Relaxed structures: RhO2

In RhO2, every Rh atom was replaced by Os or Pb. Each began in the structure of RhO2, and the atoms and the lattice relaxed within its symmetry.

RhO2 (P42/mnm), relaxed in LDA (Quantum ESPRESSO):
{"group": "P4_2/mnm", "cell": {"a": 4.436, "c": 3.066}, "sites": [["O", "4f", 0.1929, 0.8071, 0.5], ["Rh", "2a", 0, 0, 0]]}

OsO2 (P42/mnm), relaxed in LDA (Quantum ESPRESSO):
{"group": "P4_2/mnm", "cell": {"a": 4.426, "c": 3.165}, "sites": [["O", "4f", 0.191, 0.809, 0.5], ["Os", "2a", 0, 0, 0]]}

PbO2 (P42/mnm), relaxed in LDA (Quantum ESPRESSO):
{"group": "P4_2/mnm", "cell": {"a": 4.931, "c": 3.389}, "sites": [["O", "4f", 0.1927, 0.8073, 0.5], ["Pb", "2a", 0, 0, 0]]}

OsO2 (P42/mnm), held on the lattice of RhO2, relaxed in PBEsol (VASP):
{"group": "P4_2/mnm", "cell": {"a": 4.465, "c": 3.079}, "sites": [["O", "4f", 0.1942, 0.8058, 0.5], ["Os", "2a", 0, 0, 0]]}

OsO2 (P42/mnm), held on the lattice of RhO2, relaxed in LDA (Quantum ESPRESSO):
{"group": "P4_2/mnm", "cell": {"a": 4.436, "c": 3.066}, "sites": [["O", "4f", 0.194, 0.806, 0.5], ["Os", "2a", 0, 0, 0]]}
